Trigonal Ag3VS3Se from first principles

The starting structure is a calculated one from the Open Quantum Materials Database.

r2SCAN: meta-GGA DFT (our DFT code), gave the structure
HSE06: hybrid DFT (VASP), relaxed for itself

Computing times, on virtual CPUs of a shared AMD EPYC server
Method | k-points | One run
r2SCAN (our DFT code) | 5×5×5 | 40 s on 1 CPU
r2SCAN+SOC (our DFT code) | 5×5×5 | 73 s on 2 CPUs
rMS-RPBEl (VASP) | 5×5×5 | not given
r2SCANh+SOC (our DFT code) | 3×3×3 | 2.5 min on 8 CPUs
HSE06 (VASP) | 3×3×3 | not given
One run is the wall time to compute the 8-atom cell from scratch, at fixed geometry with those k-points, plus any analysis of its bands, orbitals and charges, which differs between methods. Semilocal runs correct the energies, forces and stresses of r2SCANh+SOC (our DFT code) and HSE06 (VASP) for a coarse k-mesh, and a single run's time leaves them out.

The formation energy's elemental references include the S8 molecule. For the thermal conductivity, force constants were fitted to randomly displaced supercells, with k-meshes of their own, for the phonons' Boltzmann equation with three-phonon, four-phonon and isotope scattering. The crystal is perfect, ordered and at its 0 K volume, and conduction and scattering by electrons are left out. With r2SCAN or PBEsol, half of about 90 measured crystals came within a fifth and nine in ten within a factor of 2, not counting the softest and most anharmonic, for which no value is given. Heat that tunnels between modes is added, by Wigner's formula. A random alloy can conduct several times less than an ordered one, and tens of times less if its masses differ widely. A learned potential lacks long-range dipole forces, and is typically 10 to 25% from DFT. The HSE06 k-mesh is coarse, which can put its gap about 0.05 eV off.

Method | Band gap (eV) | Formation energy (eV/atom) | Volume per atom (Å³) | Mean lattice thermal conductivity at 300 K (W/(m K))
r2SCAN | 0.82 | −0.465 | 27.30 | 1.71
HSE06 | 1.70 | −0.477 | 28.40 | n/a

In r2SCAN the gap is indirect; the valence edge is mainly S p, Se p and Ag d; the conduction edge is mainly V d. LDA in the program VASP disagrees on the volume per atom, giving 24.45 Å³. Local-orbital LDA in the program SIESTA disagrees on the volume per atom, giving 24.82 Å³. mBJ in the program VASP has no result, as it failed a test of convergence.

At 0 K, r2SCAN finds no imaginary vibration at the zone centre.

data_Ag3VS3Se
_symmetry_space_group_name_H-M 'R3m'
_symmetry_Int_Tables_number 160
_cell_length_a 8.649
_cell_length_b 8.649
_cell_length_c 10.114
_cell_angle_alpha 90
_cell_angle_beta 90
_cell_angle_gamma 120
loop_
_atom_site_label
_atom_site_fract_x
_atom_site_fract_y
_atom_site_fract_z
S1 0.2797 0.1398 0.0937
V1 0 0 0.168
Se1 0 0 0.4054
Ag1 0.1668 0.3336 0.0022